Computed properties of Hf2ZrCN2 (Immm)

The starting structure is that of HfN (Fm-3m), with 1/3 of the N replaced by C and 1/3 of the Hf replaced by Zr in one ordered arrangement.

Our DFT code relaxed the cell in r2SCAN, with our DFT code's soft PAW datasets, plane waves to 500 eV, Gaussian smearing of 0.1 eV. A copy was also relaxed with PBEsol (our DFT code) and the machine-learned potential PET-OMat-S.

Computing times, on virtual CPUs of a shared AMD EPYC server
Method | k-points | One run
r2SCAN (our DFT code) | 12×12×12 | 2 min on 1 CPU
r2SCAN (VASP) | 12×12×12 | not given
PBEsol (our DFT code) | 12×12×12 | 68 s on 1 CPU
r2SCAN+SOC (our DFT code) | 12×12×12 | 95 s on 4 CPUs
HSE06 (our DFT code) | 11×11×11 | 58 s on 12 CPUs
PET-OMat-S | n/a | under 1 s on 1 CPU
One run is the wall time to compute the 6-atom cell from scratch, at fixed geometry with those k-points, plus any analysis of its bands, orbitals and charges, which differs between methods.

The formation energy's elemental references include diamond-cubic C. The density of states is a broadened average over interpolated bands, and can be 20% or more from the value at the Fermi level itself.

Orthorhombic, Immm (No. 71), with a = 3.241 Å, b = 4.578 Å, c = 9.758 Å
C 2d (0, 1/2, 0)
N 4j (1/2, 0, 0.170)
Zr 2a (0, 0, 0)
Hf 4i (0, 0, 0.336)

Property | r2SCAN | PBEsol | PET-OMat-S
Formation energy (eV/atom) | −1.703 | −1.642 | −1.582
Volume per atom (Å³) | 12.07 | 11.83 | 12.13
Bulk modulus (GPa) | n/a | 268 | 241
Density of states at E_F (states/eV per atom) | 0.26 | 0.27 | n/a
Shear modulus (GPa) | n/a | 184 | 155
Debye temperature from elasticity (K) | n/a | 580 | 535
Highest phonon at Γ (cm⁻¹) | n/a | 609 | 591

It has no band gap in r2SCAN, and the states at the Fermi level are mainly Hf d and Zr d. It has none in HSE06 either.

At 0 K, PBEsol finds no imaginary vibration at the zone centre.